Relaxed structures: Au3Ag4In2

Films of Au3Ag4In2 were cut with (001) or (100) faces. Each has the bulk's composition, and bare surfaces. Indices refer to the conventional cell of the ordered crystal (C2/m). The in-plane lattice was held at the bulk's, and all atoms relaxed.

Au3Ag4In2 (C2/m), relaxed in r2SCAN:
{"group": "C2/m", "cell": {"a": 9.611, "b": 4.149, "c": 8.878, "beta": 111.85}, "sites": [["Ag", "4i", 0.0041, 0, 0.6668], ["Ag", "4i", 0.1674, 0.5, 0.891], ["Au", "2a", 0, 0, 0], ["Au", "4i", 0.1644, 0.5, 0.5557], ["In", "4i", 0.1667, 0.5, 0.2271]]}

The (001) surface of Au3Ag4In2 (C2/m), 8.2 Å film, relaxed in r2SCAN:
9
Lattice="5.2338 0.0045 0 -1.6466 3.8066 0 0 0 20.3024" pbc="T T F"
Au 4.081 1.765 6.793
Ag 1.59 2.947 7.339
In 0.707 0.306 8.138
Ag 3.101 1.341 9.415
Au 0.586 2.513 10.151
Ag 3.304 3.689 10.887
In 2.111 0.913 12.164
Ag -0.418 2.079 12.964
Au 2.324 3.265 13.51

The (001) surface of Au3Ag4In2 (C2/m), 8.2 Å film, relaxed in PBEsol:
9
Lattice="5.1579 0.0004 0 -1.6257 3.7582 0 0 0 20.3024" pbc="T T F"
Au 3.992 1.727 6.786
Ag 1.532 2.893 7.367
In 0.667 0.289 8.17
Ag 3.067 1.326 9.398
Au 0.575 2.48 10.151
Ag 3.242 3.633 10.905
In 2.109 0.912 12.133
Ag -0.381 2.066 12.935
Au 2.317 3.233 13.517

The (100) surface of Au3Ag4In2 (C2/m), 8.8 Å film, relaxed in r2SCAN:
18
Lattice="8.879 0 0 0 4.1475 0 0 0 20.3532" pbc="T T F"
In 3.312 0 6.425
Ag 0.231 0 6.521
Au 6.135 0 6.689
Au 1.814 2.074 7.766
Ag 7.694 2.074 7.772
Ag 4.744 2.074 8.019
In 0.357 0 9.373
Ag 3.308 0 9.481
Au 6.237 0 9.582
Au 7.878 2.074 10.771
Ag 1.929 2.074 10.872
In 4.88 2.074 10.981
Ag 0.493 0 12.334
Au 3.422 0 12.587
Ag 6.421 0 12.581
Au 7.98 2.074 13.664
Ag 5.005 2.074 13.833
In 1.924 2.074 13.928

The (100) surface of Au3Ag4In2 (C2/m), 8.8 Å film, relaxed in PBEsol:
18
Lattice="8.7985 0 0 0 4.0948 0 0 0 20.3532" pbc="T T F"
In 3.298 0 6.489
Ag 0.252 0 6.572
Au 6.114 0 6.714
Au 1.8 2.047 7.822
Ag 7.64 2.047 7.829
Ag 4.721 2.047 8.028
In 0.363 0 9.397
Ag 3.288 0 9.493
Au 6.204 0 9.562
Au 7.784 2.047 10.791
Ag 1.901 2.047 10.861
In 4.825 2.047 10.956
Ag 0.468 0 12.325
Au 3.389 0 12.531
Ag 6.348 0 12.525
Au 7.873 2.047 13.639
Ag 4.937 2.047 13.782
In 1.891 2.047 13.864
